Orthorhombic RhCo3 from first principles

This crystal was derived from IrCo3 (Cmmm; itself made from Co by substitution) by replacing Ir by Rh.

We optimised the atoms and lattice with plane-wave PBE in VASP, keeping the symmetry. For comparison we relaxed it with the machine-learned potential MACE-MPA-0.

Computing times, on virtual CPUs of a shared server
Method | k-points | One run
PBE (VASP) | 10×10×15 | 2.9 min on 2 CPUs
MACE-MPA-0 | n/a | under 1 s on 1 CPU
One run is the wall time to compute the 4-atom cell from scratch, at fixed geometry with those k-points, plus any analysis of its bands, orbitals and charges, which differs between methods.

The density of states is a broadened average over interpolated bands, and can be 20% or more from the value at the Fermi level itself. The Fermi velocity is from interpolated bands, which at times puts it 10 to 20% too low. The spins were started parallel, and another order may lie lower.

data_RhCo3
_symmetry_space_group_name_H-M 'Cmmm'
_symmetry_Int_Tables_number 65
_cell_length_a 5.135
_cell_length_b 7.189
_cell_length_c 2.58
_cell_angle_alpha 90
_cell_angle_beta 90
_cell_angle_gamma 90
loop_
_atom_site_label
_atom_site_fract_x
_atom_site_fract_y
_atom_site_fract_z
Co1 0.25 0.25 0.5
Co2 0 0.5 0
Rh1 0 0 0

Property | PBE | MACE-MPA-0
Formation energy (eV/atom) | 0.059 | 0.061
Spin moment per atom (μB) | 1.43 | n/a
Volume per atom (Å³) | 11.91 | 12.01
Bulk modulus (GPa) | n/a | 207
Density of states at E_F (states/eV per atom) | 1.32 | n/a
Mean Fermi velocity (10⁵ m/s) | 2.8 | n/a

It has no band gap in PBE, and the states at the Fermi level are mainly Co d.

At 0 K, MACE-MPA-0 finds no imaginary vibration in a supercell of 64 atoms. In PBE it is unstable against its elements.